Monoclinic Nb2Ru2CN3 from first principles

This crystal was modelled from Nb2Mo2CN3 (P2/m; itself made from NbN by substitution) by replacing Mo by Ru.

How was it computed?
Our DFT code relaxed the cell in r2SCAN, with our DFT code's soft PAW datasets, plane waves to 500 eV, Gaussian smearing of 0.1 eV. That geometry also served for the hybrid HSE06 (our DFT code). A copy was also relaxed with PBEsol (our DFT code).

Computing times, on virtual CPUs of a shared AMD EPYC server
Method | k-points | One run
r2SCAN (our DFT code) | 8×13×7 | 72 s on 1 CPU
PBEsol (our DFT code) | 8×13×7 | 53 s on 1 CPU
revTPSS (VASP) | 8×13×7 | not given
HSE06 (our DFT code) | 7×11×6 | 67 s on 4 CPUs
One run is the wall time to compute the 8-atom cell from scratch, at fixed geometry with those k-points, plus any analysis of its bands, orbitals and charges, which differs between methods.

A machine-learned potential finds that this structure, once disturbed, distorts and gains at least 36 meV per atom. The formation energy's elemental references include diamond-cubic C. HSE06 tends to make a metal's bands too wide and its moments too large, so a GGA is often nearer to measurement. The density of states is a broadened average over interpolated bands, and can be 20% or more from the value at the Fermi level itself.

What does the calculation predict?
Formation energy (eV/atom): r2SCAN gives −0.303, PBEsol gives −0.324
Volume per atom (Å³): r2SCAN gives 10.34, PBEsol gives 10.14
Bulk modulus (GPa): PBEsol gives 320
Density of states at E_F (states/eV per atom): r2SCAN gives 0.41, HSE06 gives 0.29, PBEsol gives 0.42

It has no band gap in r2SCAN, and the states at the Fermi level are mainly Ru d and Nb d. It has none in HSE06 either. The machine-learned potential SevenNet-0 has no result, as it relaxes the crystal to another structure.

What is known of its stability?
At 0 K, PBEsol finds it unstable, with imaginary vibration at the zone centre (down to 128i cm⁻¹).

Where are the atoms?
The crystal is monoclinic (P2/m). Its primitive cell in POSCAR format:
Nb2Ru2CN3
1.0
5.0818 0 0.1643
0 2.9686 0
0.1749 0 5.4877
C N Nb Ru
1 3 2 2
Direct
0 0 0
0 0 0.5
0.5 0.5 0.5
0.5 0.5 0
0.3353 0 0.2563
0.6647 0 0.7437
0.1525 0.5 0.7709
0.8475 0.5 0.2291